IrCu7 (P-6m2)

The starting structure is that of IrAl3 (P6_3/mmc), with half of the Ir replaced by Cu and Al replaced by Cu in one ordered arrangement.

We optimised the atoms and lattice with plane-wave r2SCAN in VASP, keeping the symmetry. For comparison we relaxed it with the machine-learned potential SevenNet-0.

Computing times, on virtual CPUs of a shared Intel Xeon server
Method | k-points | One run
r2SCAN (VASP) | 11×11×5 | not given
r2SCAN (GPAW) | 11×11×5 | 98 s on 8 CPUs
r2SCAN+rVV10 (VASP) | 11×11×5 | not given
SevenNet-0 | n/a | under 1 s on 1 CPU
One run is the wall time to compute the 8-atom cell from scratch, at fixed geometry with those k-points, plus any analysis of its bands, orbitals and charges, which differs between methods.

A machine-learned potential finds that this structure, once disturbed, distorts and gains at least 126 meV per atom. The density of states is a broadened average over interpolated bands, and can be 20% or more from the value at the Fermi level itself.

Formation energy (eV/atom): r2SCAN gives 0.264, SevenNet-0 gives 0.242
Volume per atom (Å³): r2SCAN gives 13.18, SevenNet-0 gives 13.52
Bulk modulus (GPa): SevenNet-0 gives 126
Density of states at E_F (states/eV per atom): r2SCAN gives 0.41

It has no band gap in r2SCAN, and the states at the Fermi level are mainly Cu d and Ir d. The tight-binding model GFN1-xTB has no result, as it failed a test of convergence.

At 0 K, SevenNet-0 finds it unstable, with imaginary vibration at the zone centre (down to 61i cm⁻¹). In r2SCAN it is unstable against its elements.

data_IrCu7
_symmetry_space_group_name_H-M 'P-6m2'
_symmetry_Int_Tables_number 187
_cell_length_a 4.085
_cell_length_b 4.085
_cell_length_c 7.296
_cell_angle_alpha 90
_cell_angle_beta 90
_cell_angle_gamma 120
loop_
_atom_site_label
_atom_site_fract_x
_atom_site_fract_y
_atom_site_fract_z
Cu1 0.3333 0.6667 0
Cu2 0.3333 0.6667 0.5
Cu3 0.6667 0.3333 0.3393
Cu4 0 0 0.1695
Cu5 0 0 0.5
Ir1 0.6667 0.3333 0